Relaxed structures: TlF3

Films of TlF3 with (010) faces were cut to different thicknesses. Each has the bulk's composition, and bare surfaces. The in-plane lattice was held at the bulk's, and all atoms relaxed.

TlF3 (Pnma), relaxed in HSE06 (VASP):
{"group": "Pnma", "cell": {"a": 5.835, "b": 7.13, "c": 4.951}, "sites": [["F", "4c", 0.0435, 0.75, 0.3518], ["F", "8d", 0.157, 0.5706, 0.8298], ["Tl", "4c", 0.1304, 0.25, 0.0401]]}

The (010) surface of TlF3 (Pnma), 3.5 Å film, relaxed in HSE06 (VASP):
8
Lattice="4.9515 0 0 0 5.835 0 0 0 15.5683" pbc="T T F"
F 1.412 2.076 6.458
F 1.064 4.994 6.458
Tl 0.332 0.734 7.784
F 3.964 2.516 7.784
Tl 2.144 3.652 7.784
F 3.463 5.433 7.784
F 1.412 2.076 9.11
F 1.064 4.994 9.11

The (010) surface of TlF3 (Pnma), 3.5 Å film, relaxed in PBEsol (GPAW):
8
Lattice="4.8715 0 0 0 5.8533 0 0 0 15.5683" pbc="T T F"
F 1.436 2.048 6.439
F 1 4.974 6.439
Tl 0.341 0.727 7.784
F 3.973 2.603 7.784
Tl 2.094 3.654 7.784
F 3.334 5.53 7.784
F 1.436 2.048 9.129
F 1 4.974 9.129

The (010) surface of TlF3 (Pnma), 3.5 Å film, relaxed in r2SCAN (VASP):
8
Lattice="4.8014 0 0 0 5.9424 0 0 0 15.5683" pbc="T T F"
F 1.447 2.062 6.445
F 0.953 5.033 6.445
Tl 0.345 0.737 7.784
F 3.952 2.677 7.784
Tl 2.056 3.709 7.784
F 3.25 5.648 7.784
F 1.447 2.062 9.124
F 0.953 5.033 9.124

The (010) surface of TlF3 (Pnma), 7.1 Å film, relaxed in HSE06 (VASP):
16
Lattice="4.9515 0 0 0 5.835 0 0 0 19.0971" pbc="T T F"
F 1.503 2.012 6.575
F 0.973 4.93 6.575
F 4.071 2.591 7.521
F 3.357 5.508 7.521
Tl 0.241 0.751 7.803
Tl 2.235 3.669 7.803
F 1.541 2.039 9.179
F 0.934 4.957 9.179
F 4.017 0.878 9.919
F 3.41 3.796 9.919
Tl 2.717 2.166 11.294
Tl 4.711 5.084 11.294
F 1.595 0.327 11.576
F 0.881 3.244 11.576
F 3.979 0.905 12.522
F 3.448 3.823 12.522

The (010) surface of TlF3 (Pnma), 7.1 Å film, relaxed in PBEsol (GPAW):
16
Lattice="4.8715 0 0 0 5.8533 0 0 0 19.0971" pbc="T T F"
F 1.518 1.992 6.555
F 0.918 4.919 6.555
F 4.065 2.647 7.521
F 3.242 5.574 7.521
Tl 0.247 0.745 7.806
Tl 2.189 3.671 7.806
F 1.519 2.035 9.188
F 0.916 4.962 9.188
F 3.955 0.892 9.909
F 3.352 3.818 9.909
Tl 2.682 2.182 11.291
Tl 4.625 5.109 11.291
F 1.629 0.28 11.576
F 0.807 3.206 11.576
F 3.953 0.934 12.542
F 3.354 3.861 12.542

The (010) surface of TlF3 (Pnma), 7.1 Å film, relaxed in r2SCAN (VASP):
16
Lattice="4.8014 0 0 0 5.9424 0 0 0 19.0971" pbc="T T F"
F 1.529 2.019 6.549
F 0.872 4.99 6.549
F 4.04 2.709 7.575
F 3.162 5.68 7.575
Tl 0.256 0.759 7.801
Tl 2.145 3.73 7.801
F 1.538 2.043 9.177
F 0.862 5.015 9.177
F 3.939 0.928 9.92
F 3.263 3.899 9.92
Tl 2.657 2.212 11.296
Tl 4.545 5.183 11.296
F 1.64 0.263 11.522
F 0.761 3.234 11.522
F 3.929 0.952 12.548
F 3.273 3.924 12.548

The (010) surface of TlF3 (Pnma), 10.6 Å film, relaxed in HSE06 (VASP):
24
Lattice="4.9515 0 0 0 5.835 0 0 0 22.626" pbc="T T F"
F 1.475 2.062 6.499
F 1.001 4.98 6.499
F 4.07 2.613 7.559
F 3.357 5.53 7.559
Tl 0.257 0.768 7.76
Tl 2.218 3.686 7.76
F 1.61 1.993 9.08
F 0.866 4.91 9.08
F 4.091 0.899 10.016
F 3.336 3.816 10.016
F 1.749 0.248 11.313
Tl 2.671 2.155 11.313
F 0.727 3.165 11.313
Tl 4.757 5.073 11.313
F 4.091 0.899 12.61
F 3.336 3.816 12.61
F 1.61 1.993 13.546
F 0.866 4.91 13.546
Tl 0.257 0.768 14.866
Tl 2.218 3.686 14.866
F 4.07 2.613 15.067
F 3.357 5.53 15.067
F 1.475 2.062 16.127
F 1.001 4.98 16.127
